ZrCrGe (I4/mmm)

This crystal was modelled from ZrVGe (I4/mmm) by replacing V by Cr.

How was it computed?
Structure relaxed by r2SCAN in the program VASP. Also run on that structure: BEEF-vdW (VASP). Relaxed separately: PBEsol (GPAW) and the machine-learned potential MACE-MPA-0.

Computing times, on virtual CPUs of a shared AMD EPYC server
Method | k-points | One run
r2SCAN (VASP) | 10×10×10 | not given
r2SCAN (GPAW) | 10×10×10 | 9.8 min on 8 CPUs
PBEsol (GPAW) | 10×10×10 | 2.4 min on 8 CPUs
BEEF-vdW (VASP) | 10×10×10 | not given
MACE-MPA-0 | n/a | under 1 s on 1 CPU
PBEsol+DMFT (w2dynamics) | 10×10×10 | not given
One run is the wall time to compute the 6-atom cell from scratch, at fixed geometry with those k-points, plus any analysis of its bands, orbitals and charges, which differs between methods. DMFT's k-points and times are for primitive cells, which can have fewer atoms, and one run covers its bands and all the iterations of its loop.

A machine-learned potential finds that this structure, once disturbed, distorts and gains at least 10 meV per atom. The properties listed below are for a state without spin. A further run found that under PBEsol a magnetic state lies lower, so the missing moment comes from the set-up and isn't that functional's prediction. Bulk ZrCrGe was computed without spin, since parallel spins gain little or nothing in it. At its relaxed geometry under PBEsol, an antiparallel start keeps its moments and ends about 20 meV per magnetic atom lower, so the moment, gap and stability given are not the ground state's. BEEF-vdW is a GGA with nonlocal correlation for dispersion forces, fitted with surface chemistry in mind. The density of states is a broadened average over interpolated bands, and can be 20% or more from the value at the Fermi level itself.

Where are the atoms?
The crystal is tetragonal (I4/mmm). Its primitive cell in POSCAR format:
ZrCrGe
1.0
-3.7541 0 0
0 3.7541 0
1.877 -1.877 -6.9161
Cr Ge Zr
2 2 2
Direct
0 0.5 0
0.5 0 0
0.6243 0.6243 0.2486
0.3757 0.3757 0.7514
0.8326 0.8326 0.6651
0.1674 0.1674 0.3349

What does the calculation predict?
Formation energy (eV/atom): r2SCAN gives −0.434, PBEsol gives −0.533, MACE-MPA-0 gives −0.464
Volume per atom (Å³): r2SCAN gives 16.24, PBEsol gives 15.89, MACE-MPA-0 gives 16.56
Bulk modulus (GPa): MACE-MPA-0 gives 119
Density of states at E_F (states/eV per atom): r2SCAN gives 0.55, PBEsol gives 0.68, BEEF-vdW gives 0.65

It has no band gap in r2SCAN, and the states at the Fermi level are mainly Cr d. Dynamical mean-field theory (PBEsol+DMFT in w2dynamics; U = 4.5 eV and J = 0.7 eV on Cr d) describes the paramagnet at 600 K. Such results depend on U and J. The paramagnet is a Fermi liquid. It has a mass enhancement of 1.6 and unscreened d moments of up to 0.7 μB.

What is known of its stability?
At 0 K, MACE-MPA-0 finds it unstable, with imaginary vibration at the zone centre (down to 40i cm⁻¹).